Relaxed structures: Zr

Biaxial strain was applied to pure Zr in the (10-10) plane. Positive strain is tensile. The atoms and the rest of the lattice relaxed, so that the only stress is the imposed one.

Zr (P63/mmc), -3% biaxial strain in the (10-10) plane, relaxed in PBE (GPAW):
{"group": "Cmcm", "cell": {"a": 3.126, "b": 5.76, "c": 5.019}, "sites": [["Zr", "4c", 0, 0.3442, 0.75]]}

Zr (P63/mmc), -1.5% biaxial strain in the (10-10) plane, relaxed in PBE (GPAW):
{"group": "Cmcm", "cell": {"a": 3.174, "b": 5.668, "c": 5.096}, "sites": [["Zr", "4c", 0, 0.3393, 0.75]]}

Zr (P63/mmc), +1.5% biaxial strain in the (10-10) plane, relaxed in PBE (GPAW):
{"group": "Cmcm", "cell": {"a": 3.271, "b": 5.508, "c": 5.251}, "sites": [["Zr", "4c", 0, 0.3286, 0.75]]}

Zr (P63/mmc), +3% biaxial strain in the (10-10) plane, other dimensions held, relaxed in PBE (GPAW):
{"group": "Cmcm", "cell": {"a": 3.319, "b": 5.582, "c": 5.329}, "sites": [["Zr", "4c", 0, 0.329, 0.75]]}
